Relaxed structures: In3Ga5Se6S2

One point defect at a time was put into In3Ga5Se6S2: S vacancy (next to 3 Ga); In-on-Ga antisite (site 2 of 5); Se vacancy (site 5 of 6). The perfect cell has 32 atoms. Its lattice was held, and the atoms relaxed.

A neutral S vacancy (next to 3 Ga) in In3Ga5Se6S2 (Pm), 32-atom cell, relaxed in r2SCAN+D3(BJ) (doubtful: the cell, or its vacuum, may be too small for this result):
31
Lattice="0 7.6273 0 -6.6214 3.8136 -0.015 0.0372 -3.8136 16.2696" pbc="T T T"
Ga -6.615 3.815 1.235
Ga -6.615 7.626 1.235
In -3.442 1.907 1.408
In -3.433 5.72 1.377
Se -1.039 1.907 2.423
Se -1.038 5.72 2.415
Se -4.636 3.827 2.691
Se -4.636 7.614 2.691
Se -2.181 3.894 5.54
Se -2.181 7.546 5.54
S -5.35 1.907 5.904
Ga -0.837 1.907 6.459
Ga -0.988 5.72 6.742
Ga -3.895 3.313 7.127
Ga -3.895 8.128 7.127
In -1.452 1.907 9.097
In -1.153 5.72 9.344
Ga -4.341 3.844 9.463
Ga -4.341 7.597 9.463
Se -5.598 5.72 10.35
Se -5.428 1.907 10.531
S -2.296 -0.022 10.556
S -2.296 3.836 10.556
Se -4.56 -0.009 13.626
Se -4.56 3.823 13.626
Se -1.002 -1.907 13.879
Se -0.996 1.907 13.869
In -3.38 1.907 14.922
In -3.38 5.72 14.95
Ga -6.574 3.815 15.023
Ga -6.574 7.626 15.023

A neutral S vacancy (next to 3 Ga) in In3Ga5Se6S2 (Pm), 32-atom cell, relaxed in rVV10 (doubtful: the cell, or its vacuum, may be too small for this result):
31
Lattice="0 7.8036 0 -6.7732 3.9018 -0.0115 0.0297 -3.9018 16.1776" pbc="T T T"
Ga -0.002 -0.002 1.274
Ga -0.002 3.904 1.274
In -3.499 5.853 1.415
In -3.51 1.951 1.456
Se -1.053 1.951 2.49
Se -1.056 5.853 2.479
Se -4.745 3.919 2.743
Se -4.745 7.786 2.743
Se -2.255 3.993 5.44
Se -2.255 7.712 5.44
S -5.485 1.951 5.856
Ga -0.654 1.951 6.214
Ga -1.059 5.853 6.692
Ga -4.059 3.503 7.033
Ga -4.059 8.203 7.033
In -1.491 1.951 8.972
In -1.205 5.853 9.353
Ga -4.426 3.938 9.482
Ga -4.426 7.767 9.482
Se -5.735 5.853 10.341
Se -5.558 1.951 10.532
S -2.347 -0.011 10.567
S -2.347 3.913 10.567
Se -4.671 -0.012 13.512
Se -4.671 3.914 13.512
Se -1.039 -1.951 13.731
Se -1.03 1.951 13.715
In -3.453 1.951 14.815
Ga 0.026 0.001 14.923
Ga 0.026 3.901 14.923
In -3.454 5.853 14.851

A neutral In-on-Ga antisite (site 2 of 5) in In3Ga5Se6S2 (Pm), 32-atom cell, relaxed in r2SCAN+D3(BJ):
32
Lattice="0 7.6273 0 -6.6214 3.8136 -0.015 0.0372 -3.8136 16.2696" pbc="T T T"
Ga -6.593 7.627 1.233
In -3.368 1.929 1.37
Ga -6.576 3.814 1.432
In -3.368 5.698 1.37
Se -1.01 1.944 2.501
Se -1.01 5.683 2.501
Se -4.573 7.627 2.627
Se -4.53 3.814 2.749
Se -2.198 0 5.637
Se -2.198 3.814 5.644
S -5.458 1.907 5.905
S -5.458 5.72 5.905
Ga -1.056 1.907 6.738
Ga -1.056 5.72 6.738
Ga -4.386 3.814 6.893
Ga -4.388 7.627 6.889
In -1.14 1.908 9.325
In -1.14 5.719 9.325
Ga -4.333 7.627 9.348
Ga -4.332 3.814 9.353
S -2.302 0 10.482
Se -5.402 1.907 10.485
S -2.302 3.814 10.494
Se -5.402 5.72 10.485
Se -4.426 0 13.516
Se -4.508 3.814 13.669
Se -0.98 -1.835 13.768
Se -0.98 1.835 13.768
In -3.309 1.872 14.906
In -3.309 5.755 14.906
Ga -6.567 3.814 15.002
In -6.519 7.627 15.089

A neutral In-on-Ga antisite (site 2 of 5) in In3Ga5Se6S2 (Pm), 32-atom cell, relaxed in rVV10:
32
Lattice="0 7.8036 0 -6.7732 3.9018 -0.0115 0.0297 -3.9018 16.1776" pbc="T T T"
Ga -6.749 7.804 1.251
In -3.434 1.967 1.4
Ga -6.736 3.902 1.449
In -3.434 5.836 1.4
Se -1.027 1.988 2.552
Se -1.027 5.815 2.552
Se -4.678 7.804 2.673
Se -4.633 3.902 2.78
Se -2.253 0 5.546
Se -2.253 3.902 5.554
S -5.592 1.952 5.825
S -5.592 5.851 5.825
Ga -1.082 1.951 6.673
Ga -1.082 5.853 6.673
Ga -4.496 3.902 6.831
Ga -4.499 7.804 6.822
In -1.167 1.953 9.311
Ga -4.439 3.902 9.337
In -1.167 5.851 9.311
Ga -4.44 7.804 9.327
S -2.361 0 10.47
Se -5.529 1.95 10.496
S -2.36 3.902 10.488
Se -5.529 5.853 10.496
Se -4.532 0 13.4
Se -4.616 3.902 13.535
Se -1.014 -1.876 13.614
Se -1.014 1.876 13.614
In -3.383 1.922 14.795
In -3.383 5.881 14.795
Ga -6.731 3.902 14.881
In -6.692 7.804 14.966

A neutral Se vacancy (site 5 of 6) in In3Ga5Se6S2 (Pm), 32-atom cell, relaxed in r2SCAN+D3(BJ):
31
Lattice="0 7.6273 0 -6.6214 3.8136 -0.015 0.0372 -3.8136 16.2696" pbc="T T T"
Ga -0.411 3.814 1
Ga -6.459 3.814 1.227
In -3.453 6.119 1.635
In -3.453 9.135 1.635
Se -0.887 1.929 2.428
Se -0.887 5.698 2.428
Se -4.468 3.814 2.644
Se -2.181 0 5.598
Se -2.176 3.814 5.613
S -5.43 1.897 5.861
S -5.43 5.73 5.861
Ga -1.028 1.906 6.702
Ga -1.028 5.722 6.702
Ga -4.37 3.814 6.854
Ga -4.366 7.627 6.872
In -1.116 1.902 9.295
Ga -4.323 3.814 9.322
In -1.116 5.725 9.295
Ga -4.312 7.627 9.337
S -2.285 3.814 10.444
S -2.278 0 10.466
Se -5.384 1.907 10.471
Se -5.384 5.72 10.471
Se -4.442 0 13.733
Se -4.485 3.814 13.681
Se -1.022 -1.966 13.84
Se -1.022 1.966 13.84
Ga 0.027 0 14.832
Ga -6.51 7.627 15.013
In -3.339 1.922 15.127
In -3.339 5.705 15.127

A neutral Se vacancy (site 5 of 6) in In3Ga5Se6S2 (Pm), 32-atom cell, relaxed in rVV10:
31
Lattice="0 7.8036 0 -6.7732 3.9018 -0.0115 0.0297 -3.9018 16.1776" pbc="T T T"
Ga -0.407 3.902 0.993
Ga -6.622 3.902 1.245
In -3.536 6.256 1.685
In -3.536 9.351 1.685
Se -0.905 1.981 2.469
Se -0.905 5.823 2.469
Se -4.588 3.902 2.699
Se -2.234 0 5.511
Se -2.229 3.902 5.527
S -5.562 1.94 5.785
S -5.562 5.864 5.785
Ga -1.053 1.951 6.642
Ga -1.053 5.853 6.642
Ga -4.479 3.902 6.794
Ga -4.476 7.804 6.812
In -1.142 1.946 9.287
Ga -4.433 3.902 9.311
In -1.142 5.857 9.287
Ga -4.419 7.804 9.325
S -2.344 3.902 10.441
S -2.335 0 10.466
Se -5.511 1.95 10.492
Se -5.511 5.854 10.492
Se -4.582 3.902 13.534
Se -4.544 0 13.603
Se -1.057 -2.014 13.681
Se -1.057 2.014 13.681
Ga 0.024 0 14.676
Ga -6.667 7.804 14.89
In -3.415 1.97 15.022
In -3.415 5.833 15.022
